Relaxed structures: Cr4GaAlC2

In Cr4GaAlC2, one Al atom in 4 was replaced by Cd or In. All runs used one cell of 32 atoms, in which the atoms and the lattice relaxed.

Cd substituting for Al in Cr4GaAlC2 (P-6m2), 1 in 4, relaxed in PBEsol (Quantum ESPRESSO):
{"group": "P-6m2", "cell": {"a": 5.663, "c": 12.577}, "sites": [["Al", "3j", 0.0004, 0.5002, 0], ["C", "2i", "2/3", "1/3", 0.2547], ["C", "6n", 0.167, 0.3339, 0.2537], ["Cd", "1a", 0, 0, 0], ["Cr", "2g", 0, 0, 0.3376], ["Cr", "2h", "1/3", "2/3", 0.1691], ["Cr", "6n", 0.0012, 0.5006, 0.3382], ["Cr", "6n", 0.337, 0.1685, 0.1718], ["Ga", "1d", "1/3", "2/3", 0.5], ["Ga", "3k", 0.3327, 0.1663, 0.5]]}
